Cubic CuW2O6 from first principles

This crystal was derived from NaW2O6 (Imm2) by replacing Na by Cu.

PBEsol: plane-wave DFT (VASP), gave the structure
PET-OMAD-S: machine-learned potential, relaxed for itself

Computing times, on virtual CPUs of a shared server
Method | k-points | One run
PBEsol (VASP) | 8×8×8 | 3.7 min on 1 CPU
PET-OMAD-S | n/a | under 1 s on 1 CPU
One run is the wall time to compute the 9-atom cell from scratch, at fixed geometry with those k-points, plus any analysis of its bands, orbitals and charges, which differs between methods.

A machine-learned potential finds that this structure, once disturbed, distorts and gains at least 93 meV per atom. The density of states is a broadened average over interpolated bands, and can be 20% or more from the value at the Fermi level itself.

The crystal is cubic (Fm-3m). Its primitive cell in extended XYZ format, in Å:
9
Lattice="-2.7103 3.8329 2.7103 2.7103 -3.8329 2.7103 2.7103 3.8329 -2.7103" pbc="T T T"
O 1.355 -1.916 1.38
O 1.355 1.916 1.38
O 2.71 0 0.025
O 1.355 1.916 -1.33
O 0 0 2.735
O -1.355 1.916 1.38
Cu 0 0 0.025
W 0 1.916 2.735
W 2.71 1.916 0.025

At 0 K, PET-OMAD-S finds it unstable, with imaginary vibration at the zone centre (down to 163i cm⁻¹).

Property | Method and value
Formation energy (eV/atom) | PBEsol gives −1.762
Volume per atom (Å³) | PBEsol gives 12.51, PET-OMAD-S gives 12.51
Bulk modulus (GPa) | PET-OMAD-S gives 236
Density of states at E_F (states/eV per atom) | PBEsol gives 0.16

It has no band gap in PBEsol, and the states at the Fermi level are mainly W d.